Relaxed structures: TiPt2NiSi4

In TiPt2NiSi4, every Ni atom was replaced by Co or Ir. Each began in the structure of TiPt2NiSi4, and the atoms and the lattice relaxed within its symmetry.

TiPt2NiSi4 (Pm), relaxed in PBE (Quantum ESPRESSO):
{"group": "Pm", "cell": {"a": 5.514, "b": 3.507, "c": 6.122, "beta": 90.16}, "sites": [["Ni", "1b", 0.4978, 0.5, 0.3212], ["Pt", "1a", 0.9968, 0, 0.7929], ["Pt", "1b", 0.99, 0.5, 0.1929], ["Si", "1a", 0.1889, 0, 0.4063], ["Si", "1a", 0.6554, 0, 0.0868], ["Si", "1b", 0.3321, 0.5, 0.945], ["Si", "1b", 0.8302, 0.5, 0.5651], ["Ti", "1a", 0.5088, 0, 0.6899]]}

TiPt2IrSi4 (Pm), unstable to distortion according to a learned potential, relaxed in PBE (Quantum ESPRESSO):
{"group": "Pm", "cell": {"a": 5.512, "b": 3.549, "c": 6.251, "beta": 90.11}, "sites": [["Ir", "1b", 0.494, 0.5, 0.3248], ["Pt", "1a", 0.003, 0, 0.7842], ["Pt", "1b", 0.9886, 0.5, 0.196], ["Si", "1a", 0.1859, 0, 0.408], ["Si", "1a", 0.6577, 0, 0.0785], ["Si", "1b", 0.3305, 0.5, 0.9433], ["Si", "1b", 0.832, 0.5, 0.5702], ["Ti", "1a", 0.5083, 0, 0.695]]}
